Relaxed structures: TaMoCo2

In TaMoCo2, every Ta atom was replaced by Ti, Nb or W. Each began in the structure of TaMoCo2, and the atoms and the lattice relaxed within its symmetry.

TaMoCo2 (Cmmm), relaxed in r2SCAN (our DFT code):
{"group": "Cmmm", "cell": {"a": 5.364, "b": 7.28, "c": 2.712}, "sites": [["Co", "4e", 0.25, 0.25, 0], ["Mo", "2c", 0, 0.5, 0.5], ["Ta", "2d", 0, 0, 0.5]]}

TaMoCo2 (Cmmm), relaxed in vdW-DF2 (VASP):
{"group": "Cmmm", "cell": {"a": 5.527, "b": 7.467, "c": 2.793}, "sites": [["Co", "4e", 0.25, 0.25, 0], ["Mo", "2c", 0, 0.5, 0.5], ["Ta", "2d", 0, 0, 0.5]]}

TaMoCo2 (Cmmm), relaxed in LAK (VASP):
{"group": "Cmmm", "cell": {"a": 5.436, "b": 7.394, "c": 2.761}, "sites": [["Co", "4e", 0.25, 0.25, 0], ["Mo", "2c", 0, 0.5, 0.5], ["Ta", "2d", 0, 0, 0.5]]}

TiMoCo2 (Cmmm), relaxed in r2SCAN (our DFT code):
{"group": "Cmmm", "cell": {"a": 5.348, "b": 7.024, "c": 2.706}, "sites": [["Co", "4e", 0.25, 0.25, 0], ["Mo", "2c", 0, 0.5, 0.5], ["Ti", "2d", 0, 0, 0.5]]}

TiMoCo2 (Cmmm), relaxed in LAK (VASP):
{"group": "Cmmm", "cell": {"a": 5.438, "b": 7.12, "c": 2.749}, "sites": [["Co", "4e", 0.25, 0.25, 0], ["Mo", "2c", 0, 0.5, 0.5], ["Ti", "2d", 0, 0, 0.5]]}

NbMoCo2 (Cmmm), relaxed in r2SCAN (our DFT code):
{"group": "Cmmm", "cell": {"a": 5.361, "b": 7.326, "c": 2.691}, "sites": [["Co", "4e", 0.25, 0.25, 0], ["Mo", "2c", 0, 0.5, 0.5], ["Nb", "2d", 0, 0, 0.5]]}

NbMoCo2 (Cmmm), relaxed in LAK (VASP):
{"group": "Cmmm", "cell": {"a": 5.447, "b": 7.444, "c": 2.73}, "sites": [["Co", "4e", 0.25, 0.25, 0], ["Mo", "2c", 0, 0.5, 0.5], ["Nb", "2d", 0, 0, 0.5]]}

WMoCo2 (Cmmm), relaxed in r2SCAN (our DFT code):
{"group": "Cmmm", "cell": {"a": 5.274, "b": 7.342, "c": 2.636}, "sites": [["Co", "4e", 0.25, 0.25, 0], ["Mo", "2c", 0, 0.5, 0.5], ["W", "2d", 0, 0, 0.5]]}

WMoCo2 (Cmmm), relaxed in vdW-DF2 (VASP):
{"group": "Cmmm", "cell": {"a": 5.429, "b": 7.547, "c": 2.713}, "sites": [["Co", "4e", 0.25, 0.25, 0], ["Mo", "2c", 0, 0.5, 0.5], ["W", "2d", 0, 0, 0.5]]}

WMoCo2 (Cmmm), relaxed in LAK (VASP):
{"group": "Cmmm", "cell": {"a": 5.349, "b": 7.463, "c": 2.669}, "sites": [["Co", "4e", 0.25, 0.25, 0], ["Mo", "2c", 0, 0.5, 0.5], ["W", "2d", 0, 0, 0.5]]}

WMoCo2 (Cmmm), held on the lattice of TaMoCo2, spin-polarized, relaxed in r2SCAN (our DFT code):
{"group": "Cmmm", "cell": {"a": 5.363, "b": 7.28, "c": 2.712}, "sites": [["Co", "4e", 0.25, 0.25, 0], ["Mo", "2c", 0, 0.5, 0.5], ["W", "2d", 0, 0, 0.5]]}

WMoCo2 (Cmmm), held on the lattice of TaMoCo2, spin-polarized, relaxed in LAK (VASP) (doubtful):
{"group": "Cmmm", "cell": {"a": 5.436, "b": 7.394, "c": 2.761}, "sites": [["Co", "4e", 0.25, 0.25, 0], ["Mo", "2c", 0, 0.5, 0.5], ["W", "2d", 0, 0, 0.5]]}
